Computed properties of Ta2WPt (Ama2)

Ta2WPt was modelled from Nb3Pt (Pm-3n) by replacing Nb by W, then replacing 66.7% of the W by Ta in an ordered pattern.

The geometry is from r2SCAN (VASP, 450 eV cutoff) under symmetry constraints. Single-point runs followed with the hybrid HSE06 (VASP). Values from the machine-learned potential PET-OMAD-S and BEEF-vdW (VASP) follow a separate relaxation.

Computing times, on virtual CPUs of a shared Intel Xeon server
Method | k-points | One run
r2SCAN (VASP) | 8×8×8 | not given
r2SCAN (GPAW) | 8×8×8 | 4.5 min on 8 CPUs
BEEF-vdW (VASP) | 8×8×8 | not given
TPSS (VASP) | 8×8×8 | not given
HSE06 (VASP) | 6×6×6 | not given
PET-OMAD-S | n/a | under 1 s on 1 CPU
One run is the wall time to compute the 8-atom cell from scratch, at fixed geometry with those k-points, plus any analysis of its bands, orbitals and charges, which differs between methods. HSE06 (VASP) takes its exact exchange from every second k-point along each axis.

HSE06 tends to make a metal's bands too wide and its moments too large, so a GGA is often nearer to measurement. BEEF-vdW is a GGA with nonlocal correlation for dispersion forces, fitted with surface chemistry in mind. The density of states is a broadened average over interpolated bands, and can be 20% or more from the value at the Fermi level itself.

Formation energy (eV/atom): r2SCAN gives −0.301, PET-OMAD-S gives −0.297, BEEF-vdW gives −0.235
Volume per atom (Å³): r2SCAN gives 16.76, PET-OMAD-S gives 16.41, BEEF-vdW gives 17.06
Bulk modulus (GPa): PET-OMAD-S gives 247
Density of states within 0.4 eV of E_F (states/eV per atom): r2SCAN gives 0.91, HSE06 gives 0.65, BEEF-vdW gives 1.01

It has no band gap in r2SCAN, and the states at the Fermi level are mainly Ta d and W d. It has none in HSE06 either.

At 0 K, PET-OMAD-S finds no imaginary vibration in a supercell of 64 atoms. Its r2SCAN energy of mixing from W3Pt and Ta3Pt in the Pm-3n structure is −12 meV/atom.

The crystal is orthorhombic (Ama2). Its primitive cell in extended XYZ format, in Å:
8
Lattice="-5.1148 0.0212 0 0.0212 -5.1148 0 0 0 5.1249" pbc="T T T"
Ta -1.29 -0.029 2.562
Ta -2.576 -3.837 0
Ta -5.055 -2.487 3.844
Ta -5.055 -2.487 1.281
W -3.844 -0.041 2.562
W -2.609 -1.276 0
Pt -0.042 -5.039 0
Pt -2.471 -2.61 2.562